Orthorhombic Sn2Ge8SeS5Te4 from first principles

Sn2Ge8SeS5Te4 was modelled from SnGe4Se3Te2 (I4mm; itself made from GeSe by substitution) by replacing 83.3% of the Se by S in an ordered pattern.

How was it computed?
Structure relaxed by r2SCAN in our DFT code. Relaxed separately: PBEsol (our DFT code) and the machine-learned potential PET-MAD-S 1.6.

Computing times, on virtual CPUs of a shared AMD EPYC server
Method | k-points | One run
r2SCAN (our DFT code) | 4×4×4 | 2.3 min on 2 CPUs
r2SCAN (VASP) | 4×4×4 | not given
PBEsol (our DFT code) | 4×4×4 | 2 min on 1 CPU
HSE06 (VASP) | 2×2×2 | not given
PET-MAD-S 1.6 | n/a | under 1 s on 1 CPU
One run is the wall time to compute the 20-atom cell from scratch, at fixed geometry with those k-points, plus any analysis of its bands, orbitals and charges, which differs between methods.

A machine-learned potential finds that this structure, once disturbed, distorts and gains at least 27 meV per atom. The formation energy's elemental references include the S8 molecule.

Where are the atoms?
The crystal is orthorhombic (Amm2). Its primitive cell in POSCAR format:
Sn2Ge8SeS5Te4
1.0
4.0807 4.0807 0
4.0807 -4.0807 0
2.0403 2.0403 -14.872
Ge S Se Sn Te
8 5 1 2 4
Direct
0.9951 0 0.0097
0.4952 0.5 0.0097
0.2849 0.5 0.4303
0.7846 0 0.4307
0.1982 0 0.6035
0.6985 0.5 0.603
0.0866 0.5 0.8268
0.592 0 0.8161
0.4144 0.5 0.1712
0.9143 0 0.1713
0.2044 0.5 0.5912
0.704 0 0.592
0.0044 0.5 0.9912
0.5049 0 0.9902
0.4026 0 0.1949
0.9043 0.5 0.1915
0.3008 0 0.3983
0.8019 0.5 0.3961
0.1043 0 0.7914
0.6046 0.5 0.7909

What does the calculation predict?
Property | r2SCAN | PBEsol | PET-MAD-S 1.6
Formation energy (eV/atom) | −0.114 | −0.194 | −0.124
Volume per atom (Å³) | 24.76 | 23.75 | 24.94

What is known of its stability?
At 0 K, PET-MAD-S 1.6 finds it unstable, with imaginary vibration at the zone centre (down to 143i cm⁻¹).